In2GaS4 (P21/m)

This crystal was built from In3S4 (R-3m) by replacing 33.3% of the In by Ga in an ordered pattern.

How was it computed?
rev-vdW-DF2: plane-wave DFT (VASP), gave the structure
BEEF-vdW: plane-wave DFT (VASP), relaxed for itself

Computing times, on virtual CPUs of a shared Intel Xeon server
Method | k-points | One run
rev-vdW-DF2 (VASP) | 8×5×3 | 1.9 min on 8 CPUs
BEEF-vdW (VASP) | 8×5×3 | 2.5 min on 12 CPUs
One run is the wall time to compute the 14-atom cell from scratch, at fixed geometry with those k-points, plus any analysis of its bands, orbitals and charges, which differs between methods.

The formation energy's elemental references include the S8 molecule. BEEF-vdW is a GGA with nonlocal correlation for dispersion forces, fitted with surface chemistry in mind. The density of states is a broadened average over interpolated bands, and can be 20% or more from the value at the Fermi level itself. The k-mesh alone changes the proportions of a cell here by 1.0%, so axial ratios and single lattice constants are uncertain by about that much.

Where are the atoms?
The crystal is monoclinic (P21/m). Its primitive cell in POSCAR format:
In2GaS4
1.0
3.7548 0 0
0 -6.5546 0.0253
0 2.231 -12.1135
S In Ga
8 4 2
Direct
0 0.8629 0.6183
0.5 0.3912 0.6235
0 0.1088 0.3765
0.5 0.6371 0.3817
0 0.7149 0.1321
0.5 0.2076 0.1297
0 0.2924 0.8703
0.5 0.7851 0.8679
0 0.996 0.9963
0.5 0.504 0.0037
0.5 0.0773 0.7211
0 0.4227 0.2789
0 0.5793 0.7097
0.5 0.9207 0.2903

What does the calculation predict?
Method | Formation energy (eV/atom) | Volume per atom (Å³) | Density of states within 0.4 eV of E_F (states/eV per atom)
rev-vdW-DF2 | −0.629 | 21.28 | 0.21
BEEF-vdW | −0.553 | 22.97 | 0.24

It has no band gap in rev-vdW-DF2, and the states at the Fermi level are mainly S p and In s.

What is known of its stability?
Its rev-vdW-DF2 energy of mixing from In3S4 and Ga3S4 in the R-3m structure is +13 meV/atom.